Relaxed structures: Rb2WBr6

Films of Rb2WBr6 with (111) faces were cut to different thicknesses. Each has the bulk's composition, and bare surfaces. The in-plane lattice was held at the bulk's, and all atoms relaxed.

Rb2WBr6 (Fm-3m), relaxed in r2SCAN:
{"group": "Fm-3m", "cell": {"a": 10.509}, "sites": [["Br", "24e", 0, 0, 0.2407], ["Rb", "8c", 0.25, 0.25, 0.25], ["W", "4a", 0, 0, 0]]}

The (111) surface of Rb2WBr6 (Fm-3m), 6.0 Å film, relaxed in r2SCAN:
9
Lattice="7.4339 0 0 -3.717 6.438 0 0 0 15.987" pbc="T T F"
Br -1.79 3.259 6.525
Br 1.79 3.259 6.525
Br 0 6.358 6.525
Rb 0 0 6.715
W 0 4.292 7.993
Rb 3.717 2.146 9.272
Br 0 2.226 9.462
Br -1.79 5.325 9.462
Br 1.79 5.325 9.462

The (111) surface of Rb2WBr6 (Fm-3m), 6.0 Å film, relaxed in PBEsol:
9
Lattice="7.3129 0 0 -3.6565 6.3332 0 0 0 15.987" pbc="T T F"
Br -1.778 3.196 6.536
Br 1.778 3.196 6.536
Br 0 6.275 6.536
Rb 0 0 6.731
W 0 4.222 7.993
Rb 3.656 2.111 9.256
Br 0 2.169 9.451
Br -1.778 5.249 9.451
Br 1.778 5.249 9.451

The (111) surface of Rb2WBr6 (Fm-3m), 11.9 Å film, relaxed in r2SCAN:
18
Lattice="7.4339 0 0 -3.717 6.438 0 0 0 21.9609" pbc="T T F"
Br -1.797 3.255 6.476
Br 1.797 3.255 6.476
Br 0 6.367 6.476
Rb 0 0 6.654
W 0 4.292 7.92
Rb 3.717 2.146 9.439
Br 0 2.234 9.404
Br -1.782 5.321 9.404
Br 1.782 5.321 9.404
Rb 0 4.292 12.522
Br 1.935 1.117 12.557
Br 5.499 1.117 12.557
Br 3.717 4.204 12.557
W 3.717 2.146 14.041
Rb 0 0 15.307
Br 3.717 0.071 15.485
Br 1.92 3.183 15.485
Br 5.514 3.183 15.485

The (111) surface of Rb2WBr6 (Fm-3m), 11.9 Å film, relaxed in PBEsol:
18
Lattice="7.3129 0 0 -3.6565 6.3332 0 0 0 21.9609" pbc="T T F"
Br -1.784 3.192 6.538
Br 1.784 3.192 6.538
Br 0 6.282 6.538
Rb 0 0 6.713
W 0 4.222 7.98
Br 0 2.176 9.446
Br -1.772 5.245 9.446
Br 1.772 5.245 9.446
Rb 3.656 2.111 9.453
Br 1.885 1.088 12.515
Br 5.428 1.088 12.515
Rb 0 4.222 12.508
Br 3.656 4.157 12.515
W 3.656 2.111 13.981
Rb 0 0 15.248
Br 3.656 0.051 15.423
Br 1.873 3.141 15.423
Br 5.44 3.141 15.423

The (111) surface of Rb2WBr6 (Fm-3m), 17.9 Å film, relaxed in r2SCAN:
27
Lattice="7.4339 0 0 -3.717 6.438 0 0 0 27.9348" pbc="T T F"
Br -1.797 3.255 6.429
Br 1.796 3.255 6.429
Br 0 6.366 6.429
Rb 0 0 6.605
W 0 4.292 7.875
Rb 3.717 2.146 9.401
Br 0 2.234 9.357
Br -1.782 5.321 9.357
Br 1.782 5.321 9.357
Br 1.928 1.113 12.506
Br 5.506 1.113 12.506
Br 3.717 4.212 12.506
Rb 0 4.292 12.46
W 3.717 2.146 13.967
Br 3.717 0.08 15.428
Br 1.928 3.179 15.428
Br 5.506 3.179 15.428
Rb 0 0 15.474
Rb 3.717 2.146 18.534
Br 0 2.058 18.578
Br -1.935 5.409 18.578
Br 1.935 5.409 18.578
W 0 0 20.06
Rb 0 4.292 21.33
Br 1.796 1.037 21.505
Br 5.637 1.037 21.505
Br 3.717 4.364 21.505

The (111) surface of Rb2WBr6 (Fm-3m), 17.9 Å film, relaxed in PBEsol:
27
Lattice="7.3129 0 0 -3.6565 6.3332 0 0 0 27.9348" pbc="T T F"
Br -1.784 3.192 6.539
Br 1.784 3.192 6.539
Br 0 6.282 6.539
Rb 0 0 6.71
W 0 4.222 7.981
Br 0 2.176 9.446
Br -1.772 5.245 9.446
Br 1.772 5.245 9.446
Rb 3.656 2.111 9.459
Br 1.88 1.085 12.515
Br 5.433 1.085 12.515
Rb 0 4.222 12.487
Br 3.656 4.163 12.515
W 3.656 2.111 13.967
Rb 0 0 15.447
Br 3.656 0.059 15.419
Br 1.88 3.137 15.419
Br 5.433 3.137 15.419
Br 0 2.046 18.489
Rb 3.656 2.111 18.476
Br -1.884 5.31 18.489
Br 1.884 5.31 18.489
W 0 0 19.954
Rb 0 4.222 21.225
Br 1.784 1.03 21.396
Br 5.529 1.03 21.396
Br 3.656 4.273 21.396
